Trigonal CaCuAlSb2 from first principles

The starting structure is that of CaCd2Sb2 (P-3m1), with Cd replaced by equal parts of Cu and Al in one ordered arrangement.

The geometry is from PBEsol (VASP, 500 eV cutoff) under symmetry constraints. Values from the machine-learned potential MACE-MPA-0 follow a separate relaxation.

Computing times, on virtual CPUs of a shared server
Method | k-points | One run
PBEsol (VASP) | 9×9×5 | 3.6 min on 1 CPU
MACE-MPA-0 | n/a | under 1 s on 1 CPU
One run is the wall time to compute the 5-atom cell from scratch, at fixed geometry with those k-points, plus any analysis of its bands, orbitals and charges, which differs between methods.

The density of states is a broadened average over interpolated bands, and can be 20% or more from the value at the Fermi level itself.

The crystal is trigonal (P3m1). Its primitive cell in JSON:
{"lattice_angstrom": [[4.3955, 0.0, 0.0], [-2.1977, 3.8066, 0.0], [0.0, 0.0, 7.5768]], "species": ["Al", "Ca", "Cu", "Sb", "Sb"], "fractional": [[0.6667, 0.3333, 0.361], [0.0, 0.0, 0.9576], [0.3333, 0.6667, 0.7468], [0.3333, 0.6667, 0.2251], [0.6667, 0.3333, 0.7095]]}

Property | PBEsol | MACE-MPA-0
Formation energy (eV/atom) | −0.369 | −0.391
Volume per atom (Å³) | 25.35 | 26.50
Bulk modulus (GPa) | n/a | 45
Density of states at E_F (states/eV per atom) | 0.11 | n/a
Highest phonon at Γ (cm⁻¹) | 314 | 291

It has no band gap in PBEsol.

At 0 K, PBEsol finds no imaginary vibration at the zone centre.